Relaxed structures: IrCuAl2

In IrCuAl2, every Ir atom was replaced by Co, Ru or Rh. Each began in the structure of IrCuAl2, and the atoms and the lattice relaxed within its symmetry.

IrCuAl2 (Fm-3m), relaxed in vdW-DF3-opt2 (Quantum ESPRESSO):
{"group": "Fm-3m", "cell": {"a": 5.99}, "sites": [["Al", "8c", 0.25, 0.25, 0.25], ["Cu", "4b", 0, 0, 0.5], ["Ir", "4a", 0, 0, 0]]}

IrCuAl2 (Fm-3m), relaxed in WC (Quantum ESPRESSO):
{"group": "Fm-3m", "cell": {"a": 5.97}, "sites": [["Al", "8c", 0.25, 0.25, 0.25], ["Cu", "4b", 0, 0, 0.5], ["Ir", "4a", 0, 0, 0]]}

IrCuAl2 (Fm-3m), relaxed in SCAN (VASP):
{"group": "Fm-3m", "cell": {"a": 5.924}, "sites": [["Al", "8c", 0.25, 0.25, 0.25], ["Cu", "4b", 0, 0, 0.5], ["Ir", "4a", 0, 0, 0]]}

IrCuAl2 (Fm-3m), relaxed in optB88-vdW (SIESTA):
{"group": "Fm-3m", "cell": {"a": 6.054}, "sites": [["Al", "8c", 0.25, 0.25, 0.25], ["Cu", "4b", 0, 0, 0.5], ["Ir", "4a", 0, 0, 0]]}

CoCuAl2 (Fm-3m), relaxed in WC (Quantum ESPRESSO):
{"group": "Fm-3m", "cell": {"a": 5.773}, "sites": [["Al", "8c", 0.25, 0.25, 0.25], ["Co", "4a", 0, 0, 0], ["Cu", "4b", 0, 0, 0.5]]}

CoCuAl2 (Fm-3m), relaxed in SCAN (VASP):
{"group": "Fm-3m", "cell": {"a": 5.747}, "sites": [["Al", "8c", 0.25, 0.25, 0.25], ["Co", "4a", 0, 0, 0], ["Cu", "4b", 0, 0, 0.5]]}

CoCuAl2 (Fm-3m), relaxed in optB88-vdW (SIESTA):
{"group": "Fm-3m", "cell": {"a": 5.866}, "sites": [["Al", "8c", 0.25, 0.25, 0.25], ["Co", "4a", 0, 0, 0], ["Cu", "4b", 0, 0, 0.5]]}

RuCuAl2 (Fm-3m), relaxed in WC (Quantum ESPRESSO):
{"group": "Fm-3m", "cell": {"a": 5.932}, "sites": [["Al", "8c", 0.25, 0.25, 0.25], ["Cu", "4b", 0, 0, 0.5], ["Ru", "4a", 0, 0, 0]]}

RhCuAl2 (Fm-3m), relaxed in vdW-DF3-opt2 (Quantum ESPRESSO):
{"group": "Fm-3m", "cell": {"a": 5.965}, "sites": [["Al", "8c", 0.25, 0.25, 0.25], ["Cu", "4b", 0, 0, 0.5], ["Rh", "4a", 0, 0, 0]]}

RhCuAl2 (Fm-3m), relaxed in WC (Quantum ESPRESSO):
{"group": "Fm-3m", "cell": {"a": 5.944}, "sites": [["Al", "8c", 0.25, 0.25, 0.25], ["Cu", "4b", 0, 0, 0.5], ["Rh", "4a", 0, 0, 0]]}

RhCuAl2 (Fm-3m), relaxed in SCAN (VASP):
{"group": "Fm-3m", "cell": {"a": 5.912}, "sites": [["Al", "8c", 0.25, 0.25, 0.25], ["Cu", "4b", 0, 0, 0.5], ["Rh", "4a", 0, 0, 0]]}

RhCuAl2 (Fm-3m), relaxed in optB88-vdW (SIESTA):
{"group": "Fm-3m", "cell": {"a": 6.036}, "sites": [["Al", "8c", 0.25, 0.25, 0.25], ["Cu", "4b", 0, 0, 0.5], ["Rh", "4a", 0, 0, 0]]}

CoCuAl2 (Fm-3m), held on the lattice of IrCuAl2, spin-polarized, relaxed in r2SCAN (our DFT code):
{"group": "Fm-3m", "cell": {"a": 5.972}, "sites": [["Al", "8c", 0.25, 0.25, 0.25], ["Co", "4a", 0, 0, 0], ["Cu", "4b", 0, 0, 0.5]]}

CoCuAl2 (Fm-3m), held on the lattice of IrCuAl2, spin-polarized, relaxed in PBEsol (our DFT code):
{"group": "Fm-3m", "cell": {"a": 5.965}, "sites": [["Al", "8c", 0.25, 0.25, 0.25], ["Co", "4a", 0, 0, 0], ["Cu", "4b", 0, 0, 0.5]]}

CoCuAl2 (Fm-3m), held on the lattice of IrCuAl2, spin-polarized, relaxed in WC (Quantum ESPRESSO):
{"group": "Fm-3m", "cell": {"a": 5.97}, "sites": [["Al", "8c", 0.25, 0.25, 0.25], ["Co", "4a", 0, 0, 0], ["Cu", "4b", 0, 0, 0.5]]}

CoCuAl2 (Fm-3m), held on the lattice of IrCuAl2, spin-polarized, relaxed in SCAN (VASP):
{"group": "Fm-3m", "cell": {"a": 5.924}, "sites": [["Al", "8c", 0.25, 0.25, 0.25], ["Co", "4a", 0, 0, 0], ["Cu", "4b", 0, 0, 0.5]]}

CoCuAl2 (Fm-3m), held on the lattice of IrCuAl2, spin-polarized, relaxed in HSE06 (our DFT code) (doubtful):
{"group": "Fm-3m", "cell": {"a": 5.981}, "sites": [["Al", "8c", 0.25, 0.25, 0.25], ["Co", "4a", 0, 0, 0], ["Cu", "4b", 0, 0, 0.5]]}

CoCuAl2 (Fm-3m), held on the lattice of IrCuAl2, spin-polarized, relaxed in optB88-vdW (SIESTA):
{"group": "Fm-3m", "cell": {"a": 6.054}, "sites": [["Al", "8c", 0.25, 0.25, 0.25], ["Co", "4a", 0, 0, 0], ["Cu", "4b", 0, 0, 0.5]]}
